Relaxed structures: ZrTi2O6

Biaxial strain was applied to ZrTi2O6 in the (100) plane. Positive strain is tensile. Indices refer to the conventional cell of the ordered crystal (C2). On the hexagonal axes of the simpler crystal in which Ti and Zr aren't told apart, (100) is of the type {10-10}. The atoms and the rest of the lattice relaxed, so that the only stress is the imposed one.

ZrTi2O6 (C2), -1.5% biaxial strain in the (100) plane, relaxed in PBEsol (VASP):
{"group": "C2", "cell": {"a": 10.339, "b": 5.643, "c": 6.311, "beta": 91.73}, "sites": [["O", "4c", 0.1037, 0.3349, 0.1926], ["O", "4c", 0.1192, 0.725, 0.8351], ["O", "4c", 0.2201, 0.9386, 0.4442], ["Ti", "4c", 0.2457, 0.2342, 0.3394], ["Zr", "2a", 0, 0.5345, 0]]}

ZrTi2O6 (C2), -0.75% biaxial strain in the (100) plane, relaxed in PBEsol (VASP):
{"group": "C2", "cell": {"a": 10.332, "b": 5.686, "c": 6.359, "beta": 91.45}, "sites": [["O", "4c", 0.1056, 0.3314, 0.1888], ["O", "4c", 0.1175, 0.7182, 0.8333], ["O", "4c", 0.2197, 0.9492, 0.4536], ["Ti", "4c", 0.2466, 0.237, 0.3391], ["Zr", "2a", 0, 0.5283, 0]]}

ZrTi2O6 (C2), +0.75% biaxial strain in the (100) plane, relaxed in PBEsol (VASP):
{"group": "C2", "cell": {"a": 10.304, "b": 5.772, "c": 6.455, "beta": 90.43}, "sites": [["O", "4c", 0.1084, 0.3189, 0.1816], ["O", "4c", 0.1148, 0.6996, 0.8294], ["O", "4c", 0.2187, 0.9812, 0.4832], ["Ti", "4c", 0.2482, 0.2452, 0.3387], ["Zr", "2a", 0, 0.5102, 0]]}

ZrTi2O6 (C2), +1.5% biaxial strain in the (100) plane, relaxed in PBEsol (VASP):
{"group": "C2", "cell": {"a": 10.228, "b": 5.815, "c": 6.503, "beta": 90.03}, "sites": [["O", "4c", 0.1114, 0.6896, 0.8235], ["O", "4c", 0.1115, 0.311, 0.1765], ["O", "4c", 0.2188, 0.9994, 0.4994], ["Ti", "4c", 0.25, 0.7498, 0.6599], ["Zr", "2a", 0, 0.5003, 0]]}

ZrTi2O6 (C2), +1.5% biaxial strain in the (100) plane, other dimensions held, relaxed in PBEsol (VASP):
{"group": "C2", "cell": {"a": 10.339, "b": 5.815, "c": 6.503, "beta": 90.97}, "sites": [["O", "4c", 0.1107, 0.6901, 0.8217], ["O", "4c", 0.1139, 0.3155, 0.174], ["O", "4c", 0.2194, 0.9937, 0.4933], ["Ti", "4c", 0.2486, 0.748, 0.6609], ["Zr", "2a", 0, 0.5052, 0]]}
